Relaxed structures: Sc2In3AlN6

In Sc2In3AlN6, one Sc atom in 6 (site 1 of 2) was replaced by Ti or Zr. All runs used one cell of 36 atoms, in which the atoms and the lattice relaxed.

Ti substituting for Sc (site 1 of 2) in Sc2In3AlN6 (P3m1), 1 in 6, relaxed in r2SCAN (VASP):
{"group": "P31m", "cell": {"a": 5.509, "c": 15.646}, "sites": [["Al", "3c", 0, 0.3324, 0.8315], ["In", "1a", 0, 0, 0.9924], ["In", "2b", "1/3", "2/3", 0.9923], ["In", "3c", 0, 0.6669, 0.1679], ["In", "3c", 0, 0.668, 0.6705], ["N", "1a", 0, 0, 0.2555], ["N", "1a", 0, 0, 0.7616], ["N", "2b", "1/3", "2/3", 0.2559], ["N", "2b", "1/3", "2/3", 0.7601], ["N", "3c", 0, 0.323, 0.5812], ["N", "3c", 0, 0.3334, 0.0795], ["N", "3c", 0, 0.6662, 0.9008], ["N", "3c", 0, 0.6788, 0.4219], ["Sc", "2b", "1/3", "2/3", 0.5036], ["Sc", "3c", 0, 0.3339, 0.337], ["Ti", "1a", 0, 0, 0.4959]]}

Ti substituting for Sc (site 1 of 2) in Sc2In3AlN6 (P3m1), 1 in 6, relaxed in PBEsol (VASP):
{"group": "P31m", "cell": {"a": 5.489, "c": 15.582}, "sites": [["Al", "3c", 0, 0.3325, 0.8313], ["In", "1a", 0, 0, 0.9926], ["In", "2b", "1/3", "2/3", 0.9925], ["In", "3c", 0, 0.6669, 0.1688], ["In", "3c", 0, 0.6679, 0.6696], ["N", "1a", 0, 0, 0.2567], ["N", "1a", 0, 0, 0.7612], ["N", "2b", "1/3", "2/3", 0.2572], ["N", "2b", "1/3", "2/3", 0.7597], ["N", "3c", 0, 0.3227, 0.5799], ["N", "3c", 0, 0.3335, 0.0801], ["N", "3c", 0, 0.6662, 0.9007], ["N", "3c", 0, 0.679, 0.422], ["Sc", "2b", "1/3", "2/3", 0.5032], ["Sc", "3c", 0, 0.334, 0.3374], ["Ti", "1a", 0, 0, 0.4951]]}

Zr substituting for Sc (site 1 of 2) in Sc2In3AlN6 (P3m1), 1 in 6, relaxed in r2SCAN (VASP):
{"group": "P31m", "cell": {"a": 5.537, "c": 15.71}, "sites": [["Al", "3c", 0, 0.3328, 0.8327], ["In", "1a", 0, 0, 0.9925], ["In", "2b", "1/3", "2/3", 0.9925], ["In", "3c", 0, 0.6654, 0.6726], ["In", "3c", 0, 0.667, 0.1669], ["N", "1a", 0, 0, 0.2538], ["N", "1a", 0, 0, 0.7617], ["N", "2b", "1/3", "2/3", 0.2541], ["N", "2b", "1/3", "2/3", 0.7618], ["N", "3c", 0, 0.3319, 0.5838], ["N", "3c", 0, 0.3336, 0.0789], ["N", "3c", 0, 0.6668, 0.9013], ["N", "3c", 0, 0.6698, 0.4196], ["Sc", "2b", "1/3", "2/3", 0.5017], ["Sc", "3c", 0, 0.3347, 0.3348], ["Zr", "1a", 0, 0, 0.5002]]}

Zr substituting for Sc (site 1 of 2) in Sc2In3AlN6 (P3m1), 1 in 6, relaxed in PBEsol (VASP):
{"group": "P31m", "cell": {"a": 5.518, "c": 15.646}, "sites": [["Al", "3c", 0, 0.3329, 0.8325], ["In", "1a", 0, 0, 0.9928], ["In", "2b", "1/3", "2/3", 0.9927], ["In", "3c", 0, 0.6654, 0.6718], ["In", "3c", 0, 0.667, 0.1678], ["N", "1a", 0, 0, 0.2552], ["N", "1a", 0, 0, 0.7612], ["N", "2b", "1/3", "2/3", 0.2554], ["N", "2b", "1/3", "2/3", 0.7614], ["N", "3c", 0, 0.3323, 0.5826], ["N", "3c", 0, 0.3336, 0.0796], ["N", "3c", 0, 0.6668, 0.9011], ["N", "3c", 0, 0.6695, 0.4195], ["Sc", "2b", "1/3", "2/3", 0.5012], ["Sc", "3c", 0, 0.3347, 0.3351], ["Zr", "1a", 0, 0, 0.4999]]}
